Relaxed structures: Sc4PdGa3

One point defect at a time was put into Sc4PdGa3: Sc vacancy (14-fold site); Pd-on-Sc antisite (8-fold site); Sc-on-Ga antisite (site 2 of 2). The perfect cell has 32 atoms. Its lattice was held, and the atoms relaxed.

Sc4PdGa3 (P4/mmm), relaxed in PBEsol:
{"group": "P4/mmm", "cell": {"a": 3.309, "c": 13.125}, "sites": [["Ga", "1d", 0.5, 0.5, 0.5], ["Ga", "2h", 0.5, 0.5, 0.2468], ["Pd", "1c", 0.5, 0.5, 0], ["Sc", "2g", 0, 0, 0.1211], ["Sc", "2g", 0, 0, 0.3734]]}

A neutral Sc vacancy (14-fold site) in Sc4PdGa3 (P4/mmm), 32-atom cell, relaxed in r2SCAN:
{"group": "I4mm", "cell": {"a": 6.675, "c": 26.528}, "sites": [["Ga", "8c", 0.225, 0.225, 0.1176], ["Ga", "8c", 0.2348, 0.2348, 0.8804], ["Ga", "8c", 0.2468, 0.2468, 0.749], ["Pd", "8c", 0.2295, 0.2295, 0.4987], ["Sc", "2a", 0, 0, 0.1909], ["Sc", "2a", 0, 0, 0.3165], ["Sc", "2a", 0, 0, 0.4366], ["Sc", "2a", 0, 0, 0.5663], ["Sc", "2a", 0, 0, 0.6833], ["Sc", "2a", 0, 0, 0.8132], ["Sc", "2a", 0, 0, 0.963], ["Sc", "4b", 0, 0.5, 0.0579], ["Sc", "4b", 0, 0.5, 0.1822], ["Sc", "4b", 0, 0.5, 0.3137], ["Sc", "4b", 0, 0.5, 0.4396]]}

A neutral Sc vacancy (14-fold site) in Sc4PdGa3 (P4/mmm), 32-atom cell, relaxed in PBEsol:
{"group": "I4mm", "cell": {"a": 6.619, "c": 26.25}, "sites": [["Ga", "8c", 0.2236, 0.2236, 0.1173], ["Ga", "8c", 0.2342, 0.2342, 0.8804], ["Ga", "8c", 0.2464, 0.2464, 0.7489], ["Pd", "8c", 0.2291, 0.2291, 0.499], ["Sc", "2a", 0, 0, 0.1912], ["Sc", "2a", 0, 0, 0.3164], ["Sc", "2a", 0, 0, 0.4361], ["Sc", "2a", 0, 0, 0.5666], ["Sc", "2a", 0, 0, 0.6827], ["Sc", "2a", 0, 0, 0.8132], ["Sc", "2a", 0, 0, 0.9636], ["Sc", "4b", 0, 0.5, 0.058], ["Sc", "4b", 0, 0.5, 0.1822], ["Sc", "4b", 0, 0.5, 0.3137], ["Sc", "4b", 0, 0.5, 0.4397]]}

A neutral Pd-on-Sc antisite (8-fold site) in Sc4PdGa3 (P4/mmm), 32-atom cell, relaxed in r2SCAN:
{"group": "I4mm", "cell": {"a": 6.675, "c": 26.528}, "sites": [["Ga", "8c", 0.2297, 0.2297, 0.2459], ["Ga", "8c", 0.2382, 0.2382, 0.1276], ["Ga", "8c", 0.241, 0.241, 0.8761], ["Pd", "2a", 0, 0, 0.1828], ["Pd", "8c", 0.2418, 0.2418, 0.5001], ["Sc", "2a", 0, 0, 0.0616], ["Sc", "2a", 0, 0, 0.316], ["Sc", "2a", 0, 0, 0.4383], ["Sc", "2a", 0, 0, 0.5648], ["Sc", "2a", 0, 0, 0.6887], ["Sc", "2a", 0, 0, 0.807], ["Sc", "2a", 0, 0, 0.9436], ["Sc", "4b", 0, 0.5, 0.0613], ["Sc", "4b", 0, 0.5, 0.1869], ["Sc", "4b", 0, 0.5, 0.3111], ["Sc", "4b", 0, 0.5, 0.4399]]}

A neutral Pd-on-Sc antisite (8-fold site) in Sc4PdGa3 (P4/mmm), 32-atom cell, relaxed in PBEsol:
{"group": "I4mm", "cell": {"a": 6.619, "c": 26.25}, "sites": [["Ga", "8c", 0.231, 0.231, 0.2461], ["Ga", "8c", 0.238, 0.238, 0.1275], ["Ga", "8c", 0.2417, 0.2417, 0.876], ["Pd", "2a", 0, 0, 0.1838], ["Pd", "8c", 0.2422, 0.2422, 0.5001], ["Sc", "2a", 0, 0, 0.0615], ["Sc", "2a", 0, 0, 0.3155], ["Sc", "2a", 0, 0, 0.4382], ["Sc", "2a", 0, 0, 0.565], ["Sc", "2a", 0, 0, 0.6883], ["Sc", "2a", 0, 0, 0.8069], ["Sc", "2a", 0, 0, 0.9432], ["Sc", "4b", 0, 0.5, 0.0613], ["Sc", "4b", 0, 0.5, 0.1869], ["Sc", "4b", 0, 0.5, 0.3114], ["Sc", "4b", 0, 0.5, 0.4399]]}

A neutral Sc-on-Ga antisite (site 2 of 2) in Sc4PdGa3 (P4/mmm), 32-atom cell, relaxed in r2SCAN:
{"group": "I4mm", "cell": {"a": 6.675, "c": 26.528}, "sites": [["Ga", "2a", 0, 0, 0.0073], ["Ga", "2a", 0, 0, 0.1225], ["Ga", "2a", 0, 0, 0.4929], ["Ga", "2a", 0, 0, 0.6302], ["Ga", "2a", 0, 0, 0.8748], ["Ga", "4b", 0, 0.5, 0.0023], ["Ga", "4b", 0, 0.5, 0.1259], ["Ga", "4b", 0, 0.5, 0.3748], ["Pd", "2a", 0, 0, 0.258], ["Pd", "2a", 0, 0, 0.7376], ["Pd", "4b", 0, 0.5, 0.2472], ["Sc", "2a", 0, 0, 0.3744], ["Sc", "8c", 0.2394, 0.2394, 0.8085], ["Sc", "8c", 0.2407, 0.2407, 0.9396], ["Sc", "8c", 0.2422, 0.2422, 0.5639], ["Sc", "8c", 0.2442, 0.2442, 0.1885]]}

A neutral Sc-on-Ga antisite (site 2 of 2) in Sc4PdGa3 (P4/mmm), 32-atom cell, relaxed in PBEsol:
{"group": "I4mm", "cell": {"a": 6.619, "c": 26.25}, "sites": [["Ga", "2a", 0, 0, 0.0065], ["Ga", "2a", 0, 0, 0.1232], ["Ga", "2a", 0, 0, 0.4935], ["Ga", "2a", 0, 0, 0.6299], ["Ga", "2a", 0, 0, 0.8744], ["Ga", "4b", 0, 0.5, 0.0022], ["Ga", "4b", 0, 0.5, 0.126], ["Ga", "4b", 0, 0.5, 0.3748], ["Pd", "2a", 0, 0, 0.254], ["Pd", "2a", 0, 0, 0.7392], ["Pd", "4b", 0, 0.5, 0.2476], ["Sc", "2a", 0, 0, 0.3753], ["Sc", "8c", 0.2415, 0.2415, 0.9395], ["Sc", "8c", 0.2416, 0.2416, 0.8087], ["Sc", "8c", 0.2431, 0.2431, 0.564], ["Sc", "8c", 0.245, 0.245, 0.1885]]}
